Relaxed structures: Al3N2As

In Al3N2As, one Al atom in 24 (next to 4 N) was replaced by Mg or Zn. All runs used one cell of 48 atoms, in which the atoms and the lattice relaxed.

Al3N2As (P63mc), relaxed in LDA+SOC (our DFT code):
{"group": "P6_3mc", "cell": {"a": 3.33, "c": 16.81}, "sites": [["Al", "2b", "1/3", "2/3", 0.3578], ["Al", "2b", "1/3", "2/3", 0.6389], ["Al", "2b", "1/3", "2/3", 0.998], ["As", "2b", "1/3", "2/3", 0.2127], ["N", "2b", "1/3", "2/3", 0.5266], ["N", "2b", "1/3", "2/3", 0.8859]]}

Al3N2As (P63mc), relaxed in HSE06 (our DFT code):
{"group": "P6_3mc", "cell": {"a": 3.367, "c": 16.827}, "sites": [["Al", "2b", "1/3", "2/3", 0.0019], ["Al", "2b", "1/3", "2/3", 0.3603], ["Al", "2b", "1/3", "2/3", 0.6425], ["As", "2b", "1/3", "2/3", 0.7883], ["N", "2b", "1/3", "2/3", 0.1141], ["N", "2b", "1/3", "2/3", 0.473]]}

Al3N2As (P63mc), relaxed in HSE03 (our DFT code):
{"group": "P6_3mc", "cell": {"a": 3.366, "c": 16.867}, "sites": [["Al", "2b", "1/3", "2/3", 0.3577], ["Al", "2b", "1/3", "2/3", 0.6394], ["Al", "2b", "1/3", "2/3", 0.998], ["As", "2b", "1/3", "2/3", 0.2119], ["N", "2b", "1/3", "2/3", 0.527], ["N", "2b", "1/3", "2/3", 0.886]]}

Mg substituting for Al (next to 4 N) in Al3N2As (P63mc), 1 in 24, relaxed in r2SCAN (our DFT code):
{"group": "P3m1", "cell": {"a": 6.732, "c": 16.912}, "sites": [["Al", "1a", 0, 0, 0.1397], ["Al", "1a", 0, 0, 0.8547], ["Al", "1b", "1/3", "2/3", 0.3599], ["Al", "1b", "1/3", "2/3", 0.6389], ["Al", "1b", "1/3", "2/3", 0.9977], ["Al", "3d", 0.0004, 0.5002, 0.8577], ["Al", "3d", 0.0006, 0.5003, 0.1389], ["Al", "3d", 0.3289, 0.1645, 0.3581], ["Al", "3d", 0.3321, 0.1661, 0.9976], ["Al", "3d", 0.3419, 0.1709, 0.639], ["Al", "3d", 0.5043, 0.0085, 0.4981], ["As", "1a", 0, 0, 0.7083], ["As", "1b", "1/3", "2/3", 0.212], ["As", "3d", 0.0023, 0.5011, 0.7141], ["As", "3d", 0.3345, 0.1673, 0.2111], ["Mg", "1a", 0, 0, 0.5015], ["N", "1a", 0, 0, 0.0274], ["N", "1a", 0, 0, 0.3793], ["N", "1b", "1/3", "2/3", 0.5276], ["N", "1b", "1/3", "2/3", 0.8864], ["N", "3d", 0.0003, 0.5002, 0.0266], ["N", "3d", 0.0004, 0.5002, 0.3855], ["N", "3d", 0.3324, 0.1662, 0.8859], ["N", "3d", 0.3559, 0.178, 0.5296]]}

Mg substituting for Al (next to 4 N) in Al3N2As (P63mc), 1 in 24, relaxed in PBEsol (VASP):
{"group": "P3m1", "cell": {"a": 6.696, "c": 17.087}, "sites": [["Al", "1a", 0, 0, 0.1377], ["Al", "1a", 0, 0, 0.8561], ["Al", "1b", "1/3", "2/3", 0.3615], ["Al", "1b", "1/3", "2/3", 0.6368], ["Al", "1b", "1/3", "2/3", 0.9974], ["Al", "3d", 0.0002, 0.5001, 0.8589], ["Al", "3d", 0.0019, 0.5009, 0.1369], ["Al", "3d", 0.3297, 0.1649, 0.3593], ["Al", "3d", 0.3321, 0.1661, 0.9974], ["Al", "3d", 0.3419, 0.1709, 0.6377], ["Al", "3d", 0.5037, 0.0075, 0.4981], ["As", "1a", 0, 0, 0.7097], ["As", "1b", "1/3", "2/3", 0.214], ["As", "3d", 0.0031, 0.5016, 0.7152], ["As", "3d", 0.3351, 0.1676, 0.2122], ["Mg", "1a", 0, 0, 0.5009], ["N", "1a", 0, 0, 0.0265], ["N", "1a", 0, 0, 0.3794], ["N", "1b", "1/3", "2/3", 0.5263], ["N", "1b", "1/3", "2/3", 0.8865], ["N", "3d", 0.0002, 0.5001, 0.0257], ["N", "3d", 0.3324, 0.1662, 0.8861], ["N", "3d", 0.3548, 0.1774, 0.529], ["N", "3d", 0.5, 0.0001, 0.3859]]}

Mg substituting for Al (next to 4 N) in Al3N2As (P63mc), 1 in 24, relaxed in LDA+SOC (our DFT code):
{"group": "P3m1", "cell": {"a": 6.653, "c": 16.866}, "sites": [["Al", "1a", 0, 0, 0.1386], ["Al", "1a", 0, 0, 0.8554], ["Al", "1b", "1/3", "2/3", 0.3605], ["Al", "1b", "1/3", "2/3", 0.638], ["Al", "1b", "1/3", "2/3", 0.9976], ["Al", "3d", 0.0003, 0.5002, 0.8585], ["Al", "3d", 0.0008, 0.5004, 0.1377], ["Al", "3d", 0.3295, 0.1648, 0.3591], ["Al", "3d", 0.3321, 0.1661, 0.9975], ["Al", "3d", 0.3419, 0.1709, 0.6383], ["Al", "3d", 0.5036, 0.0073, 0.4981], ["As", "1a", 0, 0, 0.7091], ["As", "1b", "1/3", "2/3", 0.2131], ["As", "3d", 0.0026, 0.5013, 0.7149], ["As", "3d", 0.3348, 0.1674, 0.2121], ["Mg", "1a", 0, 0, 0.5013], ["N", "1a", 0, 0, 0.0267], ["N", "1a", 0, 0, 0.3794], ["N", "1b", "1/3", "2/3", 0.5269], ["N", "1b", "1/3", "2/3", 0.8863], ["N", "3d", 0.0001, 0.5001, 0.0258], ["N", "3d", 0.0003, 0.5002, 0.3856], ["N", "3d", 0.3323, 0.1662, 0.8858], ["N", "3d", 0.355, 0.1775, 0.529]]}

Mg substituting for Al (next to 4 N) in Al3N2As (P63mc), 1 in 24, relaxed in HSE06 (our DFT code):
{"group": "P3m1", "cell": {"a": 6.722, "c": 16.898}, "sites": [["Al", "1a", 0, 0, 0.1395], ["Al", "1a", 0, 0, 0.855], ["Al", "1b", "1/3", "2/3", 0.3603], ["Al", "1b", "1/3", "2/3", 0.6386], ["Al", "1b", "1/3", "2/3", 0.9977], ["Al", "3d", 0.0004, 0.5002, 0.8581], ["Al", "3d", 0.0006, 0.5003, 0.1386], ["Al", "3d", 0.329, 0.1645, 0.3585], ["Al", "3d", 0.3321, 0.166, 0.9976], ["Al", "3d", 0.342, 0.171, 0.6388], ["Al", "3d", 0.5043, 0.0086, 0.4981], ["As", "1a", 0, 0, 0.7083], ["As", "1b", "1/3", "2/3", 0.212], ["As", "3d", 0.0024, 0.5012, 0.7143], ["As", "3d", 0.3346, 0.1673, 0.2111], ["Mg", "1a", 0, 0, 0.5016], ["N", "1a", 0, 0, 0.0271], ["N", "1a", 0, 0, 0.3793], ["N", "1b", "1/3", "2/3", 0.5273], ["N", "1b", "1/3", "2/3", 0.8866], ["N", "3d", 0.0003, 0.5001, 0.0262], ["N", "3d", 0.0004, 0.5002, 0.3855], ["N", "3d", 0.3324, 0.1662, 0.886], ["N", "3d", 0.3558, 0.1779, 0.5293]]}

Mg substituting for Al (next to 4 N) in Al3N2As (P63mc), 1 in 24, relaxed in HSE03 (our DFT code):
{"group": "P3m1", "cell": {"a": 6.722, "c": 16.925}, "sites": [["Al", "1a", 0, 0, 0.1392], ["Al", "1a", 0, 0, 0.8551], ["Al", "1b", "1/3", "2/3", 0.3605], ["Al", "1b", "1/3", "2/3", 0.6384], ["Al", "1b", "1/3", "2/3", 0.9977], ["Al", "3d", 0.0004, 0.5002, 0.8582], ["Al", "3d", 0.0007, 0.5003, 0.1384], ["Al", "3d", 0.329, 0.1645, 0.3586], ["Al", "3d", 0.3321, 0.166, 0.9976], ["Al", "3d", 0.342, 0.171, 0.6386], ["Al", "3d", 0.5043, 0.0085, 0.4981], ["As", "1a", 0, 0, 0.7084], ["As", "1b", "1/3", "2/3", 0.2121], ["As", "3d", 0.0024, 0.5012, 0.7143], ["As", "3d", 0.3347, 0.1673, 0.2112], ["Mg", "1a", 0, 0, 0.5015], ["N", "1a", 0, 0, 0.0271], ["N", "1a", 0, 0, 0.3794], ["N", "1b", "1/3", "2/3", 0.5273], ["N", "1b", "1/3", "2/3", 0.8866], ["N", "3d", 0.0002, 0.5001, 0.0262], ["N", "3d", 0.0004, 0.5002, 0.3856], ["N", "3d", 0.3324, 0.1662, 0.886], ["N", "3d", 0.3558, 0.1779, 0.5293]]}

Zn substituting for Al (next to 4 N) in Al3N2As (P63mc), 1 in 24, relaxed in r2SCAN (our DFT code):
{"group": "P3m1", "cell": {"a": 6.722, "c": 16.916}, "sites": [["Al", "1a", 0, 0, 0.1398], ["Al", "1a", 0, 0, 0.8559], ["Al", "1b", "1/3", "2/3", 0.3592], ["Al", "1b", "1/3", "2/3", 0.6393], ["Al", "1b", "1/3", "2/3", 0.9977], ["Al", "3d", 0.0002, 0.5001, 0.1392], ["Al", "3d", 0.0004, 0.5002, 0.8572], ["Al", "3d", 0.3297, 0.1649, 0.3584], ["Al", "3d", 0.3327, 0.1663, 0.9977], ["Al", "3d", 0.3366, 0.1683, 0.6386], ["Al", "3d", 0.503, 0.006, 0.4981], ["As", "1a", 0, 0, 0.7108], ["As", "1b", "1/3", "2/3", 0.212], ["As", "3d", 0.0003, 0.5002, 0.7134], ["As", "3d", 0.3343, 0.1671, 0.2115], ["N", "1a", 0, 0, 0.0274], ["N", "1a", 0, 0, 0.3788], ["N", "1b", "1/3", "2/3", 0.5279], ["N", "1b", "1/3", "2/3", 0.8863], ["N", "3d", 0.0003, 0.5002, 0.0269], ["N", "3d", 0.0007, 0.5003, 0.3856], ["N", "3d", 0.3329, 0.1664, 0.8861], ["N", "3d", 0.3542, 0.1771, 0.5291], ["Zn", "1a", 0, 0, 0.4991]]}

Zn substituting for Al (next to 4 N) in Al3N2As (P63mc), 1 in 24, relaxed in PBEsol (VASP):
{"group": "P3m1", "cell": {"a": 6.679, "c": 17.118}, "sites": [["Al", "1a", 0, 0, 0.1376], ["Al", "1a", 0, 0, 0.8577], ["Al", "1b", "1/3", "2/3", 0.3607], ["Al", "1b", "1/3", "2/3", 0.6372], ["Al", "1b", "1/3", "2/3", 0.9973], ["Al", "3d", 0.0001, 0.5, 0.8584], ["Al", "3d", 0.001, 0.5005, 0.137], ["Al", "3d", 0.3304, 0.1652, 0.36], ["Al", "3d", 0.3329, 0.1664, 0.9975], ["Al", "3d", 0.3349, 0.1674, 0.6368], ["Al", "3d", 0.5024, 0.0047, 0.4981], ["As", "1a", 0, 0, 0.7129], ["As", "1b", "1/3", "2/3", 0.2139], ["As", "3d", 0.3346, 0.1673, 0.2129], ["As", "3d", 0.5, 0, 0.7143], ["N", "1a", 0, 0, 0.0265], ["N", "1a", 0, 0, 0.3791], ["N", "1b", "1/3", "2/3", 0.5268], ["N", "1b", "1/3", "2/3", 0.8864], ["N", "3d", 0.0003, 0.5002, 0.026], ["N", "3d", 0.0004, 0.5002, 0.3862], ["N", "3d", 0.333, 0.1665, 0.8863], ["N", "3d", 0.3524, 0.1762, 0.5284], ["Zn", "1a", 0, 0, 0.4986]]}

Zn substituting for Al (next to 4 N) in Al3N2As (P63mc), 1 in 24, relaxed in LDA+SOC (our DFT code):
{"group": "P3m1", "cell": {"a": 6.633, "c": 16.909}, "sites": [["Al", "1a", 0, 0, 0.1384], ["Al", "1a", 0, 0, 0.8572], ["Al", "1b", "1/3", "2/3", 0.3599], ["Al", "1b", "1/3", "2/3", 0.638], ["Al", "1b", "1/3", "2/3", 0.9975], ["Al", "3d", 0.0001, 0.5, 0.1378], ["Al", "3d", 0.0002, 0.5001, 0.8579], ["Al", "3d", 0.3302, 0.1651, 0.3597], ["Al", "3d", 0.3329, 0.1664, 0.9976], ["Al", "3d", 0.3346, 0.1673, 0.6372], ["Al", "3d", 0.5023, 0.0045, 0.4981], ["As", "1a", 0, 0, 0.7126], ["As", "1b", "1/3", "2/3", 0.2132], ["As", "3d", 0.3343, 0.1672, 0.2129], ["As", "3d", 0.5002, 0.0004, 0.714], ["N", "1a", 0, 0, 0.0267], ["N", "1a", 0, 0, 0.3794], ["N", "1b", "1/3", "2/3", 0.5271], ["N", "1b", "1/3", "2/3", 0.8862], ["N", "3d", 0.0002, 0.5001, 0.0262], ["N", "3d", 0.0006, 0.5003, 0.3859], ["N", "3d", 0.333, 0.1665, 0.8861], ["N", "3d", 0.3517, 0.1758, 0.5283], ["Zn", "1a", 0, 0, 0.4987]]}

Zn substituting for Al (next to 4 N) in Al3N2As (P63mc), 1 in 24, relaxed in HSE06 (our DFT code):
{"group": "P3m1", "cell": {"a": 6.711, "c": 16.914}, "sites": [["Al", "1a", 0, 0, 0.1394], ["Al", "1a", 0, 0, 0.8562], ["Al", "1b", "1/3", "2/3", 0.3597], ["Al", "1b", "1/3", "2/3", 0.6388], ["Al", "1b", "1/3", "2/3", 0.9977], ["Al", "3d", 0.0003, 0.5001, 0.1388], ["Al", "3d", 0.0003, 0.5002, 0.8578], ["Al", "3d", 0.3298, 0.1649, 0.3587], ["Al", "3d", 0.3326, 0.1663, 0.9978], ["Al", "3d", 0.337, 0.1685, 0.6383], ["Al", "3d", 0.5032, 0.0063, 0.4981], ["As", "1a", 0, 0, 0.7108], ["As", "1b", "1/3", "2/3", 0.2121], ["As", "3d", 0.0005, 0.5002, 0.7137], ["As", "3d", 0.3344, 0.1672, 0.2114], ["N", "1a", 0, 0, 0.0271], ["N", "1a", 0, 0, 0.3787], ["N", "1b", "1/3", "2/3", 0.5276], ["N", "1b", "1/3", "2/3", 0.8865], ["N", "3d", 0.0003, 0.5001, 0.0265], ["N", "3d", 0.0006, 0.5003, 0.3856], ["N", "3d", 0.3328, 0.1664, 0.8862], ["N", "3d", 0.3543, 0.1772, 0.529], ["Zn", "1a", 0, 0, 0.4992]]}

Zn substituting for Al (next to 4 N) in Al3N2As (P63mc), 1 in 24, relaxed in HSE03 (our DFT code):
{"group": "P3m1", "cell": {"a": 6.713, "c": 16.932}, "sites": [["Al", "1a", 0, 0, 0.1393], ["Al", "1a", 0, 0, 0.8563], ["Al", "1b", "1/3", "2/3", 0.3598], ["Al", "1b", "1/3", "2/3", 0.6388], ["Al", "1b", "1/3", "2/3", 0.9977], ["Al", "3d", 0.0003, 0.5002, 0.1386], ["Al", "3d", 0.0003, 0.5002, 0.8579], ["Al", "3d", 0.3298, 0.1649, 0.3588], ["Al", "3d", 0.3326, 0.1663, 0.9977], ["Al", "3d", 0.3369, 0.1685, 0.6383], ["Al", "3d", 0.5032, 0.0063, 0.4981], ["As", "1a", 0, 0, 0.7108], ["As", "1b", "1/3", "2/3", 0.2121], ["As", "3d", 0.0005, 0.5002, 0.7137], ["As", "3d", 0.3344, 0.1672, 0.2115], ["N", "1a", 0, 0, 0.0271], ["N", "1a", 0, 0, 0.3787], ["N", "1b", "1/3", "2/3", 0.5276], ["N", "1b", "1/3", "2/3", 0.8865], ["N", "3d", 0.0003, 0.5001, 0.0265], ["N", "3d", 0.0006, 0.5003, 0.3857], ["N", "3d", 0.3329, 0.1664, 0.8863], ["N", "3d", 0.3544, 0.1772, 0.529], ["Zn", "1a", 0, 0, 0.4992]]}
